Crystal record: LuMnO3 (P63cm)

The starting structure is Materials Project mp-18808. With the Lu_3 pseudopotential, Lu's bonds to O and F come out up to about 1% shorter than in all-electron runs with the same functional, and volumes up to 4% smaller.

Method
VASP relaxed the atoms and the lattice in PBE+U, with PBE PAW potentials (O, Mn_pv, Lu_3), a 520 eV cutoff, Gaussian smearing of 0.05 eV, U = 3.9 eV on Mn d and 4×4×2 k-points along the computed cell's own vectors. r2SCAN was run once at that geometry, with no U, from the same starting spins. The spins are collinear and spin–orbit coupling is left out, so no moment has an orbital part. An atom's moment is the part within a sphere round it, so the atoms' moments needn't add up to the cell's. In a test, such moments on V to Ni lay typically 0.2 to 0.4 μB from measured ordered moments. In a test, a search of spin orders like the one below ended with antiparallel spins for three in four known antiferromagnets, and with parallel ones for seven in eight ferromagnets.

Computing times, on virtual CPUs of a shared Intel Xeon server
Method | k-points | Work | Runs | Total CPU time
PBE+U (VASP) | 4×4×2 | 1 cell of 30 atoms, relaxed | 6 | 4.7 h
r2SCAN (VASP) | 4×4×2 | 1 cell of 30 atoms, fixed geometry | 1 | 1.8 h
A total includes any relaxation, mostly from another method's geometry, and further runs for band edges, spin states, other properties or references, whose cells and meshes can differ.

The PBE+U formation energy is against the pure elements, each relaxed by the same method but with no U on Mn. It includes the fitted corrections of Wang et al. (2021) that the Materials Project uses: −0.687 eV for each O and −1.668 eV for each Mn. In a test on known compounds, such values lay typically 0.05 eV per atom from measured enthalpies, and over 0.18 in one case of ten. It doesn't show whether the crystal is stable against other compounds.

Structure
The crystal is hexagonal (P63cm). Its 30-atom cell in JSON:
{"lattice_angstrom": [[6.0811, 0.0, 0.0], [-3.0406, 5.2664, 0.0], [0.0, 0.0, 11.4265]], "species": ["O", "O", "O", "O", "O", "O", "O", "O", "O", "O", "O", "O", "O", "O", "O", "O", "O", "O", "Mn", "Mn", "Mn", "Mn", "Mn", "Mn", "Lu", "Lu", "Lu", "Lu", "Lu", "Lu"], "fractional": [[0.3333, 0.6667, 0.5245], [0.6667, 0.3333, 0.0245], [0.3333, 0.6667, 0.0245], [0.6667, 0.3333, 0.5245], [0.0, 0.0, 0.4728], [0.0, 0.0, 0.9728], [0.0, 0.6384, 0.3349], [0.3616, 0.0, 0.8349], [0.6384, 0.6384, 0.8349], [0.3616, 0.3616, 0.3349], [0.6384, 0.0, 0.3349], [0.0, 0.3616, 0.8349], [0.0, 0.695, 0.6669], [0.305, 0.0, 0.1669], [0.695, 0.695, 0.1669], [0.305, 0.305, 0.6669], [0.695, 0.0, 0.6669], [0.0, 0.305, 0.1669], [0.0, 0.3333, 0.0007], [0.6667, 0.0, 0.5007], [0.3333, 0.3333, 0.5007], [0.6667, 0.6667, 0.0007], [0.3333, 0.0, 0.0007], [0.0, 0.6667, 0.5007], [0.3333, 0.6667, 0.731], [0.6667, 0.3333, 0.231], [0.3333, 0.6667, 0.231], [0.6667, 0.3333, 0.731], [0.0, 0.0, 0.2757], [0.0, 0.0, 0.7757]]}

Spin moments in μB, in the same order of atoms:
PBE+U: 0.00 0.00 0.00 0.00 0.00 0.00 0.02 0.02 0.02 −0.02 −0.02 −0.02 0.02 0.02 0.02 −0.02 −0.02 −0.02 3.78 3.84 3.84 −3.84 −3.84 −3.78 0.00 0.00 0.00 0.00 0.00 0.00
r2SCAN: 0.02 −0.02 −0.02 0.02 0.02 −0.02 −0.01 −0.01 −0.01 0.01 0.01 0.01 0.00 0.00 0.00 0.00 0.00 0.00 3.59 3.68 3.68 −3.68 −3.68 −3.59 0.00 0.00 0.00 0.00 0.00 0.00

Results
Property | Method and value
Net spin moment of the 30-atom cell | PBE+U gives 0.00 μB, r2SCAN gives 0.00 μB
Formation energy | PBE+U gives −3.116 eV/atom
Volume | PBE+U gives 12.20 Å³ per atom

In PBE+U the state given has antiparallel spins that cancel, and a gap at the computed k-points. Its spins started with sizes of 5 μB on Mn. The crystal was first relaxed from a start with parallel spins, and two other patterns of signs were then tried at that geometry. The lower lay 11 meV per atom of Mn below the first state, so it was relaxed in its turn and is the one given. The first had parallel spins, with a net moment of 24.00 μB for this cell. An order that wasn't tried may lie lower. The relaxation kept the symmetry of the atoms and their starting spins. Any distortions of under 0.02 Å were then averaged out.

Experiment
The measured lattice constant a is 6.042 Å (Jnr et al., 1963; the middle of 7 reports), while PBE+U gives 6.081 Å. The measured lattice constant c is 11.37 Å (Jnr et al., 1963; the middle of 6 reports), while PBE+U gives 11.426 Å. The measured ordered moment of Mn is 3.3 μB at 10 K (Park et al., 2010; it includes the orbital moment), while PBE+U gives 3.84 μB.